Orthorhombic Hf3VN4 from first principles

This crystal was built from Hf3TiN4 (Pmm2; itself made from HfN by substitution) by replacing Ti by V.

Method
We optimised the atoms and lattice with plane-wave r2SCAN in our DFT code, keeping the symmetry. For comparison we relaxed it with PBEsol (our DFT code).

Computing times, on virtual CPUs of a shared AMD EPYC server
Method | k-points | One run
r2SCAN (our DFT code) | 12×7×7 | 2 min on 1 CPU
PBEsol (our DFT code) | 12×7×7 | 65 s on 1 CPU
r2SCAN+rVV10 (VASP) | 12×7×7 | not given
OFR2 (VASP) | 12×7×7 | not given
HSE06 (our DFT code) | 10×6×6 | 1.9 min on 6 CPUs
HSE03+SOC (our DFT code) | 10×6×6 | 5.6 min on 16 CPUs
PBEsol+DMFT (w2dynamics) | 12×6×6 | not given
One run is the wall time to compute the 8-atom cell from scratch, at fixed geometry with those k-points, plus any analysis of its bands, orbitals and charges, which differs between methods. DMFT's k-points and times are for primitive cells, which can have fewer atoms, and one run covers its bands and all the iterations of its loop.

The resistivity is only the part that phonons cause in a perfect, ordered crystal, by the Boltzmann equation with harmonic phonons and no thermal expansion. In tests, half of 74 compounds measured 1.1 to 2 times r2SCAN's value, or 1.2 to 2.1 times PBEsol's, in part from their defects. A quarter measured more, carbides often several times as much, and a few about a third less than was computed. Spin-orbit coupling is left out, and can matter with Hf: in tests with Ta, W, Re, Ir and Pt, leaving it out put the resistivity 4 to 36% low. With a mean free path under about 3 nm a real metal's resistivity begins to saturate. That is left out, and may be why PBEsol puts titanium's and vanadium's about 25% high. Vanadium's is 60% high in r2SCAN, which makes its coupling too strong. The mean over directions is the inverse of the mean conductivity, and is near a polycrystal's value.

Properties
Method | Formation energy (eV/atom) | Volume per atom (Å³) | Resistivity from phonons at 300 K (mean over directions), in μΩ cm | Bulk modulus (GPa)
r2SCAN | −1.615 | 10.92 | 71.1 | n/a
PBEsol | −1.604 | 10.72 | 45.1 | 281

It has no band gap in r2SCAN, and the states at the Fermi level are mainly Hf d and V d. It has none in HSE06 or HSE03+SOC either. Dynamical mean-field theory (PBEsol+DMFT in w2dynamics; U = 5.8 eV and J = 0.64 eV on V d; a static U of 6 eV on N p) describes the paramagnet at 600 K. Such results depend on U and J, and some true Mott insulators stay metals. The paramagnet is a Fermi liquid. It has a mass enhancement of 1.3 and no large unscreened d moment.

Stability
At 0 K, r2SCAN finds no imaginary vibration in a supercell of 128 atoms.

Structure
The crystal is orthorhombic (Pmm2). Its primitive cell in JSON:
{"lattice_angstrom": [[3.0626, 0.0, 0.0], [0.0, 5.3936, 0.0], [0.0, 0.0, 5.2894]], "species": ["N", "N", "N", "N", "V", "Hf", "Hf", "Hf"], "fractional": [[0.0, 0.757, 0.0061], [0.0, 0.243, 0.0061], [0.5, 0.7547, 0.4949], [0.5, 0.2453, 0.4949], [0.5, 0.0, 0.163], [0.0, 0.5, 0.3319], [0.5, 0.5, 0.8356], [0.0, 0.0, 0.6673]]}